Relaxed structures: In2O3

Films of In2O3 with (0001) faces were cut to different thicknesses. Each has the bulk's composition, and bare surfaces. The in-plane lattice was held at the bulk's, and all atoms relaxed.

The (0001) surface of In2O3 (R-3c), 4.8 Å film, relaxed in PBEsol (VASP):
10
Lattice="5.5181 0 0 -2.759 4.7788 0 0 0 17.1303" pbc="T T F"
In 2.759 1.593 7.004
O -0.786 1.593 7.333
O 1.773 3.301 7.333
O -0.986 4.663 7.333
In 0 0 8.565
In 0 3.186 8.565
O 0.786 1.593 9.798
O -1.773 3.301 9.798
O 0.986 4.663 9.798
In 2.759 1.593 10.127

The (0001) surface of In2O3 (R-3c), 7.2 Å film, relaxed in PBEsol (VASP):
15
Lattice="5.5181 0 0 -2.759 4.7788 0 0 0 19.5465" pbc="T T F"
O -0.769 1.508 7.318
O 1.838 3.359 7.318
O -1.068 4.691 7.318
In 2.759 1.593 7.387
In 0 3.186 8.283
In 0 0 8.646
O 0.868 1.682 9.773
O -1.737 3.186 9.773
O 0.868 4.69 9.773
In 2.759 1.593 10.901
In 0 3.186 11.264
In 0 0 12.16
O 1.99 0.085 12.229
O 4.45 1.681 12.229
O 1.838 3.013 12.229
